Relaxed structures: Pt3Ni4Ge3Si

The amount of Sb in Pt3Ni4Ge3Si was varied, by putting it in place of one Ge atom (next to 3 Ni and 3 Pt) in cells of 33 and 22 atoms. In each cell the atoms and the lattice relaxed.

Pt3Ni4Ge3Si (P3m1), relaxed in optB88-vdW (CP2K):
{"group": "P3m1", "cell": {"a": 3.939, "c": 12.205}, "sites": [["Ge", "1a", 0, 0, 0.1812], ["Ge", "1c", "2/3", "1/3", 0.4647], ["Ge", "1c", "2/3", "1/3", 0.9834], ["Ni", "1b", "1/3", "2/3", 0.1063], ["Ni", "1b", "1/3", "2/3", 0.3928], ["Ni", "1b", "1/3", "2/3", 0.6684], ["Ni", "1c", "2/3", "1/3", 0.77], ["Pt", "1a", 0, 0, 0.5426], ["Pt", "1b", "1/3", "2/3", 0.89], ["Pt", "1c", "2/3", "1/3", 0.2603], ["Si", "1a", 0, 0, 0.7403]]}

Sb substituting for Ge (next to 3 Ni and 3 Pt) in Pt3Ni4Ge3Si (P3m1), 11.1% Sb, relaxed in r2SCAN (VASP):
{"group": "P31m", "cell": {"a": 6.763, "c": 12.082}, "sites": [["Ge", "2b", "1/3", "2/3", 0.2093], ["Ge", "3c", 0, 0.5951, 0.9703], ["Ge", "3c", 0, 0.6743, 0.4612], ["Ni", "3c", 0, 0.3309, 0.6712], ["Ni", "3c", 0, 0.3395, 0.3905], ["Ni", "3c", 0, 0.3807, 0.1206], ["Ni", "3c", 0, 0.6501, 0.7746], ["Pt", "1a", 0, 0, 0.5473], ["Pt", "2b", "1/3", "2/3", 0.533], ["Pt", "3c", 0, 0.2561, 0.9075], ["Pt", "3c", 0, 0.6996, 0.2572], ["Sb", "1a", 0, 0, 0.1088], ["Si", "1a", 0, 0, 0.7456], ["Si", "2b", "1/3", "2/3", 0.7273]]}

Sb substituting for Ge (next to 3 Ni and 3 Pt) in Pt3Ni4Ge3Si (P3m1), 11.1% Sb, relaxed in PBEsol (Quantum ESPRESSO):
{"group": "P31m", "cell": {"a": 6.811, "c": 11.622}, "sites": [["Ge", "2b", "1/3", "2/3", 0.2126], ["Ge", "3c", 0, 0.6002, 0.973], ["Ge", "3c", 0, 0.6698, 0.4664], ["Ni", "3c", 0, 0.3324, 0.667], ["Ni", "3c", 0, 0.3375, 0.3909], ["Ni", "3c", 0, 0.376, 0.1236], ["Ni", "3c", 0, 0.6526, 0.7695], ["Pt", "1a", 0, 0, 0.5397], ["Pt", "2b", "1/3", "2/3", 0.5329], ["Pt", "3c", 0, 0.2622, 0.9034], ["Pt", "3c", 0, 0.6978, 0.2561], ["Sb", "1a", 0, 0, 0.1067], ["Si", "1a", 0, 0, 0.7429], ["Si", "2b", "1/3", "2/3", 0.7351]]}

Sb substituting for Ge (next to 3 Ni and 3 Pt) in Pt3Ni4Ge3Si (P3m1), 16.7% Sb, relaxed in r2SCAN (VASP):
22
Lattice="-1.9394 3.3591 0 -1.9394 -3.3591 0 0 0 24.7755" pbc="T T T"
Ni -1.939 -1.12 0.836
Sb 0 0 2.198
Pt -1.939 1.12 3.609
Ni -1.939 -1.12 5.149
Ge -1.939 1.12 6.048
Pt 0 0 6.965
Ni -1.939 -1.12 8.492
Si 0 0 9.365
Ni -1.939 1.12 9.746
Pt -1.939 -1.12 11.173
Ge -1.939 1.12 12.291
Ni -1.939 -1.12 13.767
Ge 0 0 14.629
Pt -1.939 1.12 15.569
Ni -1.939 -1.12 17.163
Ge -1.939 1.12 18.02
Pt 0 0 18.943
Ni -1.939 -1.12 20.462
Si 0 0 21.343
Ni -1.939 1.12 21.73
Pt -1.939 -1.12 23.093
Ge -1.939 1.12 24.327

Sb substituting for Ge (next to 3 Ni and 3 Pt) in Pt3Ni4Ge3Si (P3m1), 16.7% Sb, relaxed in PBEsol (Quantum ESPRESSO):
22
Lattice="-1.9533 3.3832 0 -1.9533 -3.3832 0 0 0 23.8795" pbc="T T T"
Ni -1.953 -1.128 0.857
Sb 0 0 2.111
Pt -1.953 1.128 3.459
Ni -1.953 -1.128 4.991
Ge -1.953 1.128 5.879
Pt 0 0 6.69
Ni -1.953 -1.128 8.115
Si 0 0 9.091
Ni -1.953 1.128 9.329
Pt -1.953 -1.128 10.731
Ge -1.953 1.128 11.871
Ni -1.953 -1.128 13.305
Ge 0 0 14.107
Pt -1.953 1.128 14.985
Ni -1.953 -1.128 16.559
Ge -1.953 1.128 17.421
Pt 0 0 18.237
Ni -1.953 -1.128 19.657
Si 0 0 20.64
Ni -1.953 1.128 20.879
Pt -1.953 -1.128 22.233
Ge -1.953 1.128 23.465
